Crystal record: KLi3S2 (R-3m)

KLi3S2 was derived from NaCu3Te2 (R3m) by replacing Te by S, then replacing Na by K, then replacing Cu by Li.

How was it computed?
Structure relaxed by r2SCAN in the program VASP. Also run on that structure: the hybrid HSE06 (VASP) and RPA@r2SCAN (VASP). Relaxed separately: PBEsol (VASP).

Computing times, on virtual CPUs of a shared Intel Xeon server
Method | k-points | One run
r2SCAN (VASP) | 11×11×11 | not given
r2SCAN (GPAW) | 11×11×11 | 9.3 min on 8 CPUs
PBEsol (VASP) | 11×11×11 | not given
r2SCAN-L (VASP) | 11×11×11 | not given
HSE06 (VASP) | 10×10×10 | not given
RPA@r2SCAN (VASP) | n/a | not given
One run is the wall time to compute the 6-atom cell from scratch, at fixed geometry with those k-points, plus any analysis of its bands, orbitals and charges, which differs between methods. HSE06 (VASP) takes its exact exchange from every second k-point along each axis. The RPA's time for a cell covers about twenty starts of its program, on the primitive cell and several k-meshes, which count as one run.

A machine-learned potential finds that this structure, once disturbed, distorts and gains at least 40 meV per atom. The formation energy's elemental references include the S8 molecule. The RPA's numerical error is about 5 meV per atom in a crystal with a clear gap and 15 in one without, or at times three times that, so it doesn't resolve smaller differences.

What does the calculation predict?
Property | Method and value
Band gap (eV) | r2SCAN gives 4.03, HSE06 gives 4.48, PBEsol gives 3.40
Formation energy (eV/atom) | r2SCAN gives −1.385, PBEsol gives −1.212, RPA@r2SCAN gives −1.439
Volume per atom (Å³) | r2SCAN gives 18.50, PBEsol gives 18.22
Harmonic-mean electron mass (m_e) | r2SCAN gives 0.452
Harmonic-mean hole mass (m_e) | r2SCAN gives 1.27
Highest TO phonon at Γ (cm⁻¹) | PBEsol gives 457

In r2SCAN the gap is direct; the valence edge is mainly S p.

What is known of its stability?
At 0 K, PBEsol finds no imaginary vibration at the zone centre, though the machine-learned potential MACE-MPA-0 finds it unstable, with imaginary vibration in a supercell of 24 atoms (down to 108i cm⁻¹).

Where are the atoms?
The crystal is trigonal, R-3m (No. 166, hexagonal axes), with a = 4.088 Å, c = 23.004 Å. Its sites are K 3a (0, 0, 0); Li 6c (0, 0, 0.1261), 3b (0, 0, 1/2); S 6c (0, 0, 0.2309).